Computed properties of TaWS4 (P2/m)

TaWS4 was modelled from TaPtS4 (P2/m; itself made from PtSe2 by substitution) by replacing Pt by W.

VASP relaxed the cell in PBE+D3(BJ), with PBE PAW potentials (S, Ta_pv, W_sv), a 450 eV cutoff, Gaussian smearing of 0.1 eV.

Computing times, on virtual CPUs of a shared server
Method | k-points | One run
PBE+D3(BJ) (VASP) | 7×11×6 | 3 min on 1 CPU
r2SCAN+rVV10 (VASP) | 7×11×6 | 2.6 min on 4 CPUs
One run is the wall time to compute the 6-atom cell from scratch, at fixed geometry with those k-points, plus any analysis of its bands, orbitals and charges, which differs between methods.

A machine-learned potential finds that this structure, once disturbed, distorts and gains at least 25 meV per atom. The density of states is a broadened average over interpolated bands, and can be 20% or more from the value at the Fermi level itself. The formation energy's elemental references include the S8 molecule.

data_TaWS4
_symmetry_space_group_name_H-M 'P2/m'
_symmetry_Int_Tables_number 10
_cell_length_a 5.632
_cell_length_b 3.259
_cell_length_c 5.806
_cell_angle_alpha 90
_cell_angle_beta 90.26
_cell_angle_gamma 90
loop_
_atom_site_label
_atom_site_fract_x
_atom_site_fract_y
_atom_site_fract_z
S1 0.1708 0.5 0.2702
S2 0.6631 0 0.2667
Ta1 0 0 0
W1 0.5 0.5 0

Property | PBE+D3(BJ)
Formation energy (eV/atom) | −0.900
Volume per atom (Å³) | 17.76
Density of states at E_F (states/eV per atom) | 0.49

It has no band gap in PBE+D3(BJ), and the states at the Fermi level are mainly W d, Ta d and S p.